Relaxed structures: SrTiO3

In SrTiO3, a fraction x of the Sr atoms was replaced by Ba. Every composition used one cell of 10 atoms with 2 of these sites, and the atoms and the lattice relaxed.

SrTiO3 (I4/mcm), relaxed in PBE+U (Quantum ESPRESSO):
{"group": "I4/mcm", "cell": {"a": 5.577, "c": 7.951}, "sites": [["O", "4a", 0, 0, 0.25], ["O", "8h", 0.2206, 0.2794, 0], ["Sr", "4b", 0, 0.5, 0.25], ["Ti", "4c", 0, 0, 0]]}

BaSrTi2O6 (Fm-3m), unstable to distortion according to a learned potential, relaxed in PBEsol (VASP):
{"group": "Fm-3m", "cell": {"a": 7.871}, "sites": [["Ba", "4b", 0, 0, 0.5], ["O", "24d", 0, 0.25, 0.25], ["Sr", "4a", 0, 0, 0], ["Ti", "8c", 0.25, 0.25, 0.25]]}

BaSrTi2O6 (Fm-3m), unstable to distortion according to a learned potential, relaxed in PBE+U (Quantum ESPRESSO):
{"group": "Fm-3m", "cell": {"a": 8.008}, "sites": [["Ba", "4b", 0, 0, 0.5], ["O", "24d", 0, 0.25, 0.25], ["Sr", "4a", 0, 0, 0], ["Ti", "8c", 0.25, 0.25, 0.25]]}

BaTiO3 (Pm-3m), unstable to distortion according to a learned potential, relaxed in PBE+U (Quantum ESPRESSO):
{"group": "Pm-3m", "cell": {"a": 4.046}, "sites": [["Ba", "1b", 0.5, 0.5, 0.5], ["O", "3d", 0, 0, 0.5], ["Ti", "1a", 0, 0, 0]]}
